Relaxed structures: ScAg8Zn4

One point defect at a time was put into ScAg8Zn4: Zn-on-Ag antisite (14-fold site); Ag vacancy (12-fold site). The perfect cell has 26 atoms. Its lattice was held, and the atoms relaxed.

ScAg8Zn4 (C2/m), relaxed in r2SCAN:
{"group": "C2/m", "cell": {"a": 10.566, "b": 9.232, "c": 5.14, "beta": 119.11}, "sites": [["Ag", "4g", 0, 0.3462, 0], ["Ag", "4h", 0, 0.2123, 0.5], ["Ag", "4i", 0.1537, 0.5, 0.6539], ["Ag", "4i", 0.213, 0, 0.7126], ["Sc", "2a", 0, 0, 0], ["Zn", "4e", 0.25, 0.25, 0], ["Zn", "4f", 0.25, 0.25, 0.5]]}

ScAg8Zn4 (C2/m), relaxed in PBEsol:
{"group": "C2/m", "cell": {"a": 10.471, "b": 9.149, "c": 5.093, "beta": 119.1}, "sites": [["Ag", "4g", 0, 0.3468, 0], ["Ag", "4h", 0, 0.2124, 0.5], ["Ag", "4i", 0.1531, 0.5, 0.6533], ["Ag", "4i", 0.2131, 0, 0.7127], ["Sc", "2a", 0, 0, 0], ["Zn", "4e", 0.25, 0.25, 0], ["Zn", "4f", 0.25, 0.25, 0.5]]}

A neutral Zn-on-Ag antisite (14-fold site) in ScAg8Zn4 (C2/m), 26-atom cell, relaxed in r2SCAN:
26
Lattice="-4.6159 4.6159 2.5702 4.6159 4.6159 2.5702 4.6159 4.6159 -7.7106" pbc="T T T"
Zn 2.313 6.918 -6.425
Ag 2.652 4.616 -5.162
Ag 4.618 6.581 -5.14
Zn 2.314 6.921 -3.865
Ag 1.416 4.616 -2.57
Sc 4.613 4.616 -2.57
Ag 0.009 7.278 -2.575
Ag 4.629 7.803 -2.568
Ag 1.998 9.233 -2.622
Ag 4.622 10.642 -2.572
Zn -2.299 6.922 -1.283
Zn 2.317 6.926 -1.287
Zn 2.312 11.538 -1.292
Ag 0.006 3.205 0.001
Ag 2.652 4.616 0.022
Ag 0.013 6.045 -0.003
Ag 4.625 6.57 0.004
Ag 3.186 9.232 0
Zn 2.313 2.314 1.285
Zn -2.302 6.927 1.294
Zn 2.312 6.926 1.292
Sc -4.593 4.616 2.57
Zn -1.46 4.616 2.57
Ag 1.276 4.616 2.57
Ag 0.002 7.267 2.57
Ag 1.998 9.231 2.622

A neutral Zn-on-Ag antisite (14-fold site) in ScAg8Zn4 (C2/m), 26-atom cell, relaxed in PBEsol:
26
Lattice="-4.5746 4.5746 2.5466 4.5746 4.5746 2.5466 4.5746 4.5746 -7.6397" pbc="T T T"
Ag 2.623 4.569 -5.113
Ag 4.577 6.513 -5.095
Zn 2.296 6.849 -3.826
Zn 6.865 11.421 -3.822
Ag 0.011 7.216 -2.553
Ag 1.987 9.149 -2.606
Ag 1.392 4.575 -2.547
Sc 4.567 4.575 -2.547
Ag 4.589 7.737 -2.545
Ag 4.581 10.544 -2.548
Zn 2.296 2.301 -1.267
Zn -2.277 6.857 -1.271
Zn 2.298 6.867 -1.275
Zn 2.29 11.429 -1.279
Sc 0 0 0
Ag 0.006 3.18 0.001
Ag 2.623 4.58 0.019
Ag 0.014 5.987 -0.002
Ag 4.585 6.508 0.006
Ag 3.162 9.149 0
Zn 2.291 2.303 1.275
Zn 2.29 6.869 1.279
Zn -1.427 4.575 2.547
Ag 1.268 4.575 2.547
Ag 0.003 7.211 2.549
Ag 1.987 9.15 2.606

A neutral Ag vacancy (12-fold site) in ScAg8Zn4 (C2/m), 26-atom cell, relaxed in r2SCAN:
25
Lattice="-4.6159 4.6159 2.5702 4.6159 4.6159 2.5702 4.6159 4.6159 -7.7106" pbc="T T T"
Ag 2.63 4.616 -5.14
Ag 4.598 6.625 -5.149
Sc 0.065 9.238 -5.06
Zn 2.28 6.927 -3.857
Zn 6.896 6.92 -3.853
Ag -0.018 7.223 -2.562
Ag 1.954 9.232 -2.57
Ag 4.576 10.681 -2.641
Ag 1.5 4.605 -2.469
Ag 4.576 7.782 -2.5
Zn 2.28 2.357 -1.269
Zn 6.874 6.919 -1.273
Zn 2.282 6.858 -1.246
Ag 0.015 3.184 -0.073
Sc 0.065 9.225 -0.08
Ag 4.52 6.286 0.004
Ag 3.273 9.182 -0.026
Ag 0.015 6.048 0.073
Zn 2.282 2.374 1.246
Zn 2.28 6.875 1.269
Ag 1.5 4.626 2.469
Ag -1.343 4.666 2.596
Ag -0.096 7.562 2.566
Ag 2.091 9.232 2.57
Zn 2.258 6.929 3.843

A neutral Ag vacancy (12-fold site) in ScAg8Zn4 (C2/m), 26-atom cell, relaxed in PBEsol:
25
Lattice="-4.5746 4.5746 2.5466 4.5746 4.5746 2.5466 4.5746 4.5746 -7.6397" pbc="T T T"
Ag 2.615 4.575 -5.093
Ag 4.558 6.578 -5.101
Sc 0.064 9.164 -5.003
Zn 2.263 6.865 -3.821
Zn 6.837 6.859 -3.819
Ag 4.536 10.577 -2.624
Ag 1.469 4.559 -2.458
Ag -0.017 7.146 -2.539
Ag 4.536 7.722 -2.47
Ag 1.929 9.149 -2.547
Zn 2.26 2.338 -1.259
Zn 6.814 6.855 -1.262
Zn 2.263 6.786 -1.236
Ag 0.015 3.16 -0.081
Sc 0.064 9.134 -0.09
Ag 4.482 6.211 0.002
Ag 3.243 9.09 -0.031
Ag 0.015 5.99 0.081
Zn 2.263 2.363 1.236
Zn 2.26 6.811 1.259
Ag 1.469 4.59 2.458
Ag -0.093 7.513 2.544
Ag 2.088 9.149 2.547
Ag -1.332 4.634 2.577
Zn 2.239 6.869 3.809
